Relaxed structures: Ca5Al4

In Ca5Al4, one Al atom in 16 (next to 1 Al) was replaced by Si, Cd or Sn. All runs used one cell of 36 atoms, in which the atoms and the lattice relaxed.

Ca5Al4 (C2/m), relaxed in r2SCAN (our DFT code):
{"group": "C2/m", "cell": {"a": 11.051, "b": 4.845, "c": 10.833, "beta": 114.07}, "sites": [["Al", "4i", 0.0569, 0.5, 0.8327], ["Al", "4i", 0.1053, 0.5, 0.6177], ["Ca", "2a", 0, 0, 0], ["Ca", "4i", 0.1038, 0, 0.3972], ["Ca", "4i", 0.2486, 0, 0.8276]]}

Ca5Al4 (C2/m), relaxed in PBEsol (our DFT code):
{"group": "C2/m", "cell": {"a": 10.937, "b": 4.795, "c": 10.697, "beta": 114.15}, "sites": [["Al", "4i", 0.0582, 0.5, 0.8355], ["Al", "4i", 0.107, 0.5, 0.6175], ["Ca", "2a", 0, 0, 0], ["Ca", "4i", 0.1039, 0, 0.3973], ["Ca", "4i", 0.2496, 0, 0.827]]}

Ca5Al4 (C2/m), relaxed in HSE06 (our DFT code):
{"group": "C2/m", "cell": {"a": 11.14, "b": 4.847, "c": 10.85, "beta": 113.89}, "sites": [["Al", "4i", 0.0543, 0.5, 0.8309], ["Al", "4i", 0.1043, 0.5, 0.6177], ["Ca", "2a", 0, 0, 0], ["Ca", "4i", 0.1054, 0, 0.3972], ["Ca", "4i", 0.2469, 0, 0.8277]]}

Ca5Al4 (C2/m), relaxed in LDA (CP2K):
{"group": "C2/m", "cell": {"a": 10.836, "b": 4.734, "c": 10.622, "beta": 114.15}, "sites": [["Al", "4i", 0.0582, 0.5, 0.8349], ["Al", "4i", 0.1065, 0.5, 0.6174], ["Ca", "2a", 0, 0, 0], ["Ca", "4i", 0.1045, 0, 0.3978], ["Ca", "4i", 0.2498, 0, 0.827]]}

Si substituting for Al (next to 1 Al) in Ca5Al4 (C2/m), 1 in 16, relaxed in r2SCAN (our DFT code):
36
Lattice="0 -9.5905 0 11.0747 0 0.0079 -4.3309 4.7952 9.8728" pbc="T T T"
Ca 5.513 -7.259 0.058
Ca 0.16 -4.795 0.112
Ca 5.513 -2.331 0.058
Ca 2.094 -7.35 1.646
Al 4.147 -4.795 1.613
Ca 2.094 -2.24 1.646
Al 9.721 -7.198 1.659
Ca 7.575 -4.795 1.675
Al 9.721 -2.393 1.659
Si 4.297 0 1.726
Ca 7.524 0 1.781
Al 2.703 -4.795 3.744
Al 8.266 -7.182 3.798
Al 8.266 -2.409 3.798
Al 2.773 0 3.758
Ca 4.979 -7.213 3.883
Ca -0.572 -4.795 3.913
Ca 4.979 -2.377 3.883
Ca -0.546 0 3.914
Ca 7.315 -4.795 5.97
Ca 1.768 -2.441 5.951
Ca 7.317 0 5.992
Ca 1.768 2.441 5.951
Al 4.056 -4.795 6.102
Al -1.509 -2.411 6.102
Al 3.992 0 6.065
Al -1.509 2.411 6.102
Al -2.997 -2.403 8.228
Ca 4.691 -2.29 8.168
Ca -0.828 0 8.178
Al 2.472 0 8.177
Ca 4.691 2.29 8.168
Al -2.997 2.403 8.228
Ca -0.867 -4.795 8.259
Al 2.632 -4.795 8.259
Ca 6.517 -4.795 9.753

Si substituting for Al (next to 1 Al) in Ca5Al4 (C2/m), 1 in 16, relaxed in PBEsol (our DFT code):
36
Lattice="0 -9.4815 0 10.9744 0 0.0043 -4.2948 4.7408 9.7491" pbc="T T T"
Ca 5.462 -7.179 0.056
Ca 0.163 -4.741 0.119
Ca 5.462 -2.303 0.056
Ca 2.067 -7.269 1.627
Al 9.642 -7.116 1.618
Al 4.104 -4.741 1.558
Al 9.642 -2.365 1.618
Ca 2.067 -2.212 1.627
Ca 7.495 -4.741 1.653
Si 4.257 0 1.688
Ca 7.447 0 1.757
Al 8.168 -7.099 3.75
Al 2.659 -4.741 3.692
Al 8.168 -2.383 3.75
Al 2.727 0 3.713
Ca 4.931 -7.13 3.83
Ca 4.931 -2.352 3.83
Ca -0.564 -4.741 3.868
Ca -0.538 0 3.872
Ca 7.243 -4.741 5.887
Ca 1.752 -2.414 5.875
Ca 7.241 0 5.905
Ca 1.752 2.414 5.875
Al 4.032 -4.741 6.018
Al -1.474 -2.386 6.022
Al 3.971 0 5.989
Al -1.474 2.386 6.022
Al -2.982 -2.373 8.139
Ca 4.655 -2.262 8.065
Ca -0.814 0 8.065
Al 2.441 0 8.101
Ca 4.655 2.262 8.065
Al -2.982 2.373 8.139
Ca -0.851 -4.741 8.159
Al 2.609 -4.741 8.178
Ca 6.464 -4.741 9.627

Si substituting for Al (next to 1 Al) in Ca5Al4 (C2/m), 1 in 16, relaxed in HSE06 (our DFT code):
36
Lattice="0 -9.5817 0 11.1719 0 0.0575 -4.3247 4.7909 9.8936" pbc="T T T"
Ca 5.562 -7.258 0.084
Ca 0.131 -4.791 0.095
Ca 5.562 -2.324 0.084
Ca 2.141 -7.331 1.658
Al 9.828 -7.192 1.723
Al 4.228 -4.791 1.662
Ca 7.67 -4.791 1.715
Al 9.828 -2.39 1.723
Ca 2.141 -2.251 1.658
Si 4.354 0 1.766
Ca 7.616 0 1.825
Al 2.757 -4.791 3.773
Al 2.828 0 3.791
Ca 5.061 -7.21 3.92
Al 8.371 -7.173 3.854
Ca -0.542 -4.791 3.926
Ca 5.061 -2.372 3.92
Al 8.371 -2.409 3.854
Ca -0.516 0 3.923
Ca 7.383 -4.791 6.029
Ca 1.788 -2.438 5.985
Ca 1.788 2.438 5.985
Al 4.101 -4.791 6.138
Al -1.51 -2.409 6.117
Al 4.04 0 6.107
Ca 7.391 0 6.056
Al -1.51 2.409 6.117
Al -3.003 -2.399 8.236
Ca 4.752 -2.3 8.219
Ca -0.815 0 8.213
Al 2.516 0 8.21
Ca 4.752 2.3 8.219
Al -3.003 2.399 8.236
Ca -0.862 -4.791 8.284
Al 2.662 -4.791 8.279
Ca 6.651 -4.791 9.843

Si substituting for Al (next to 1 Al) in Ca5Al4 (C2/m), 1 in 16, relaxed in LDA (CP2K):
36
Lattice="0 -9.3748 0 10.8672 0 -0.0031 -4.2594 4.6874 9.6775" pbc="T T T"
Ca 5.409 -7.095 0.051
Ca 0.158 -4.687 0.114
Ca 5.409 -2.279 0.051
Al 4.056 -4.687 1.55
Ca 2.039 -7.183 1.617
Al 9.542 -7.037 1.604
Ca 7.42 -4.687 1.635
Al 9.542 -2.338 1.604
Ca 2.039 -2.192 1.617
Si 4.21 0 1.677
Ca 7.372 0 1.738
Al 8.09 -7.018 3.715
Al 2.635 -4.687 3.665
Al 8.09 -2.357 3.715
Al 2.7 0 3.683
Ca 4.884 -7.048 3.805
Ca -0.557 -4.687 3.842
Ca 4.884 -2.327 3.805
Ca -0.533 0 3.849
Ca 7.164 -4.687 5.831
Ca 1.727 -2.386 5.824
Ca 7.163 0 5.848
Ca 1.727 2.386 5.824
Al 3.924 0 5.94
Al 3.983 -4.687 5.97
Al -1.468 -2.359 5.976
Al -1.468 2.359 5.976
Ca 4.607 -2.238 8
Ca -0.806 0 8.001
Al 2.419 0 8.032
Ca 4.607 2.238 8
Ca -0.845 -4.687 8.092
Al 2.579 -4.687 8.11
Al -2.951 -2.345 8.073
Al -2.951 2.345 8.073
Ca 6.399 -4.687 9.554

Cd substituting for Al (next to 1 Al) in Ca5Al4 (C2/m), 1 in 16, relaxed in r2SCAN (our DFT code):
36
Lattice="0 -9.7053 0 11.0807 0 -0.0198 -4.3582 4.8527 9.8917" pbc="T T T"
Al 9.707 -7.269 1.624
Al 9.707 -2.436 1.624
Cd 4.208 0 1.604
Ca 1.999 -7.257 1.725
Al 4.191 -4.853 1.657
Ca 7.571 -4.853 1.714
Ca 1.999 -2.448 1.725
Ca 7.599 0 1.681
Al 8.24 -7.284 3.767
Al 2.697 -4.853 3.795
Al 8.24 -2.421 3.767
Al 2.668 0 3.827
Ca 4.961 -7.254 3.949
Ca -0.591 -4.853 3.924
Ca 4.961 -2.452 3.949
Ca -0.591 0 3.913
Ca 7.31 -4.853 5.959
Ca 1.766 -2.433 5.954
Ca 7.315 0 5.953
Ca 1.766 2.433 5.954
Al 4.012 -4.853 6.099
Al -1.527 -2.426 6.1
Al 4.053 0 6.074
Al -1.527 2.426 6.1
Ca -0.827 -4.853 8.126
Ca 4.69 -2.42 8.162
Ca -0.859 0 8.181
Al 2.524 0 8.18
Ca 4.69 2.42 8.162
Al 2.551 -4.853 8.264
Al -2.978 -2.439 8.26
Al -2.978 2.439 8.26
Ca 6.686 -4.853 9.857
Ca 1.212 -2.389 9.853
Ca 6.711 0 9.866
Ca 1.212 2.389 9.853

Cd substituting for Al (next to 1 Al) in Ca5Al4 (C2/m), 1 in 16, relaxed in PBEsol (our DFT code):
36
Lattice="0 -9.606 0 10.9655 0 -0.0196 -4.313 4.803 9.7644" pbc="T T T"
Al 9.605 -7.195 1.575
Al 4.146 -4.803 1.611
Al 9.605 -2.411 1.575
Cd 4.163 0 1.561
Ca 1.965 -7.185 1.707
Ca 7.48 -4.803 1.691
Ca 1.965 -2.421 1.707
Ca 7.505 0 1.672
Al 8.137 -7.207 3.72
Al 2.649 -4.803 3.749
Al 8.137 -2.399 3.72
Al 2.626 0 3.776
Ca 4.912 -7.181 3.897
Ca -0.585 -4.803 3.872
Ca 4.912 -2.425 3.897
Ca -0.584 0 3.864
Ca 7.234 -4.803 5.88
Ca 1.745 -2.41 5.878
Ca 7.239 0 5.874
Ca 1.745 2.41 5.878
Al 3.991 -4.803 6.021
Al -1.492 -2.4 6.018
Al 4.029 0 5.995
Al -1.492 2.4 6.018
Ca -0.809 -4.803 8.021
Ca 4.656 -2.393 8.049
Ca 4.656 2.393 8.049
Ca -0.837 0 8.073
Al 2.498 0 8.101
Al 2.528 -4.803 8.184
Al -2.949 -2.413 8.178
Al -2.949 2.413 8.178
Ca 6.614 -4.803 9.729
Ca 1.198 -2.369 9.731
Ca 6.644 0 9.735
Ca 1.198 2.369 9.731

Cd substituting for Al (next to 1 Al) in Ca5Al4 (C2/m), 1 in 16, relaxed in HSE06 (our DFT code):
36
Lattice="0 -9.7127 0 11.204 0 0.0397 -4.3536 4.8563 9.8888" pbc="T T T"
Al 9.848 -7.272 1.689
Al 4.292 -4.856 1.719
Al 9.848 -2.44 1.689
Cd 4.296 0 1.66
Ca 7.735 0 1.705
Ca 2.042 -7.236 1.753
Ca 7.695 -4.856 1.764
Ca 2.042 -2.476 1.753
Al 8.367 -7.293 3.818
Al 2.759 -4.856 3.833
Al 8.367 -2.42 3.818
Ca -0.56 -4.856 3.925
Ca -0.564 0 3.916
Al 2.701 0 3.867
Ca 5.059 -7.255 3.996
Ca 5.059 -2.457 3.996
Ca 7.403 -4.856 6.014
Ca 1.793 -2.443 5.974
Ca 7.414 0 6.005
Ca 1.793 2.443 5.974
Al 4.072 -4.856 6.134
Al -1.532 -2.429 6.095
Al 4.141 0 6.089
Al -1.532 2.429 6.095
Ca -0.813 -4.856 8.119
Ca 4.762 -2.433 8.203
Ca -0.851 0 8.193
Al 2.56 0 8.156
Ca 4.762 2.433 8.203
Al 2.57 -4.856 8.285
Al -2.982 -2.44 8.252
Al -2.982 2.44 8.252
Ca 1.284 -2.37 9.875
Ca 6.824 0 9.908
Ca 1.284 2.37 9.875
Ca 6.845 4.856 9.927

Cd substituting for Al (next to 1 Al) in Ca5Al4 (C2/m), 1 in 16, relaxed in LDA (CP2K):
36
Lattice="0 -9.4895 0 10.844 0 -0.0319 -4.2763 4.7447 9.6935" pbc="T T T"
Cd 4.097 0 1.55
Al 9.492 -7.111 1.56
Al 4.091 -4.745 1.593
Al 9.492 -2.378 1.56
Ca 1.944 -7.1 1.684
Ca 7.388 -4.745 1.667
Ca 1.944 -2.39 1.684
Ca 7.404 0 1.656
Al 8.048 -7.119 3.685
Al 2.622 -4.745 3.712
Al 8.048 -2.371 3.685
Al 2.614 0 3.726
Ca -0.578 -4.745 3.85
Ca -0.572 0 3.841
Ca 4.857 -7.094 3.862
Ca 4.857 -2.395 3.862
Ca 7.144 -4.745 5.822
Ca 1.717 -2.378 5.822
Ca 7.146 0 5.813
Ca 1.717 2.378 5.822
Al 3.965 0 5.945
Al 3.936 -4.745 5.968
Al -1.484 -2.37 5.977
Al -1.484 2.37 5.977
Ca -0.805 -4.745 7.97
Ca 4.597 -2.362 7.984
Ca -0.834 0 8.014
Al 2.463 0 8.035
Ca 4.597 2.362 7.984
Al 2.502 -4.745 8.111
Al -2.922 -2.384 8.112
Al -2.922 2.384 8.112
Ca 6.532 -4.745 9.65
Ca 1.167 -2.349 9.656
Ca 6.561 0 9.657
Ca 1.167 2.349 9.656

Sn substituting for Al (next to 1 Al) in Ca5Al4 (C2/m), 1 in 16, relaxed in r2SCAN (our DFT code):
36
Lattice="0 -9.6637 0 11.0946 0 -0.0274 -4.3706 4.8318 9.9186" pbc="T T T"
Ca 5.559 -7.235 -0.01
Ca 5.559 -2.428 -0.01
Al 9.735 -7.248 1.63
Al 9.735 -2.416 1.63
Sn 4.254 0 1.634
Ca 2.04 -7.26 1.693
Al 4.195 -4.832 1.651
Ca 7.598 -4.832 1.682
Ca 2.04 -2.403 1.693
Ca 7.599 0 1.7
Al 8.269 -7.241 3.771
Al 2.719 -4.832 3.776
Al 8.269 -2.422 3.771
Al 2.652 0 3.849
Ca 4.971 -7.256 3.924
Ca -0.581 -4.832 3.927
Ca 4.971 -2.408 3.924
Ca -0.593 0 3.937
Ca 7.308 -4.832 5.962
Ca 1.75 -2.438 5.971
Ca 7.313 0 5.967
Ca 1.75 2.438 5.971
Al 4.031 -4.832 6.108
Al -1.542 -2.421 6.127
Al 4.019 0 6.108
Al -1.542 2.421 6.127
Ca -0.878 -4.832 8.225
Al 2.548 -4.832 8.237
Ca 4.679 -2.402 8.18
Ca -0.871 0 8.205
Al 2.524 0 8.219
Ca 4.679 2.402 8.18
Al -3.024 -2.414 8.253
Al -3.024 2.414 8.253
Ca 6.677 -4.832 9.863
Ca -4.356 0 9.917

Sn substituting for Al (next to 1 Al) in Ca5Al4 (C2/m), 1 in 16, relaxed in PBEsol (our DFT code):
36
Lattice="0 -9.568 0 10.9832 0 -0.0392 -4.3376 4.784 9.7924" pbc="T T T"
Ca 5.503 -7.166 -0.017
Ca 5.503 -2.402 -0.017
Al 9.64 -7.176 1.576
Al 4.15 -4.784 1.599
Al 9.64 -2.392 1.576
Sn 4.199 0 1.592
Ca 2.005 -7.181 1.677
Ca 7.507 -4.784 1.652
Ca 2.005 -2.387 1.677
Ca 7.513 0 1.665
Al 8.158 -7.171 3.711
Al 2.666 -4.784 3.726
Al 8.158 -2.397 3.711
Al 2.6 0 3.796
Ca 4.914 -7.181 3.869
Ca -0.578 -4.784 3.88
Ca 4.914 -2.387 3.869
Ca -0.593 0 3.891
Ca 7.227 -4.784 5.869
Ca 1.726 -2.413 5.89
Ca 7.23 0 5.872
Ca 1.726 2.413 5.89
Al 4 -4.784 6.022
Al -1.512 -2.396 6.044
Al 3.993 0 6.024
Al -1.512 2.396 6.044
Ca -0.864 -4.784 8.105
Al 2.509 -4.784 8.148
Ca 4.636 -2.384 8.066
Ca -0.856 0 8.091
Al 2.493 0 8.136
Ca 4.636 2.384 8.066
Al -3.005 -2.388 8.167
Al -3.005 2.388 8.167
Ca 6.622 -4.784 9.735
Ca -4.328 0 9.788

Sn substituting for Al (next to 1 Al) in Ca5Al4 (C2/m), 1 in 16, relaxed in HSE06 (our DFT code):
36
Lattice="0 -9.6571 0 11.1985 0 0.0213 -4.3679 4.8285 9.9344" pbc="T T T"
Ca 5.611 -7.227 0.012
Ca 5.611 -2.43 0.012
Ca 2.088 -7.255 1.701
Al 9.852 -7.242 1.692
Al 4.27 -4.829 1.701
Ca 7.698 -4.829 1.721
Ca 2.088 -2.402 1.701
Al 9.852 -2.415 1.692
Sn 4.327 0 1.676
Ca 7.696 0 1.739
Al 8.382 -7.235 3.823
Al 2.772 -4.829 3.803
Al 8.382 -2.422 3.823
Ca -0.552 -4.829 3.936
Ca -0.561 0 3.943
Al 2.705 0 3.878
Ca 5.058 -7.251 3.961
Ca 5.058 -2.406 3.961
Ca 7.384 -4.829 6.02
Ca 1.77 -2.44 6
Ca 7.391 0 6.026
Ca 1.77 2.44 6
Al 4.085 -4.829 6.146
Al -1.545 -2.421 6.142
Al 4.071 0 6.143
Al -1.545 2.421 6.142
Ca 4.74 -2.399 8.226
Ca -0.867 0 8.233
Al 2.558 0 8.235
Ca 4.74 2.399 8.226
Ca -0.873 -4.829 8.257
Al 2.582 -4.829 8.258
Al -3.036 -2.413 8.258
Al -3.036 2.413 8.258
Ca 6.78 -4.829 9.927
Ca -4.356 0 9.931

Sn substituting for Al (next to 1 Al) in Ca5Al4 (C2/m), 1 in 16, relaxed in LDA (CP2K):
36
Lattice="0 -9.4548 0 10.8763 0 -0.0451 -4.3009 4.7274 9.719" pbc="T T T"
Ca 5.449 -7.082 -0.019
Ca 5.449 -2.373 -0.019
Al 9.54 -7.092 1.564
Al 4.105 -4.727 1.589
Ca 7.43 -4.727 1.636
Al 9.54 -2.363 1.564
Sn 4.149 0 1.582
Ca 1.982 -7.094 1.663
Ca 1.982 -2.361 1.663
Ca 7.433 0 1.65
Al 8.08 -7.085 3.678
Al 2.644 -4.727 3.696
Al 8.08 -2.37 3.678
Ca 4.868 -7.098 3.84
Ca 4.868 -2.357 3.84
Al 2.576 0 3.764
Ca -0.57 -4.727 3.856
Ca -0.586 0 3.867
Ca 7.149 -4.727 5.813
Ca 1.703 -2.385 5.839
Ca 7.154 0 5.817
Ca 1.703 2.385 5.839
Al 3.952 -4.727 5.972
Al -1.503 -2.369 5.997
Al 3.946 0 5.975
Al -1.503 2.369 5.997
Ca -0.858 -4.727 8.045
Ca 4.589 -2.357 8.001
Ca -0.848 0 8.027
Ca 4.589 2.357 8.001
Al 2.484 -4.727 8.08
Al -2.975 -2.358 8.099
Al 2.47 0 8.067
Al -2.975 2.358 8.099
Ca 6.555 -4.727 9.659
Ca -4.294 0 9.713
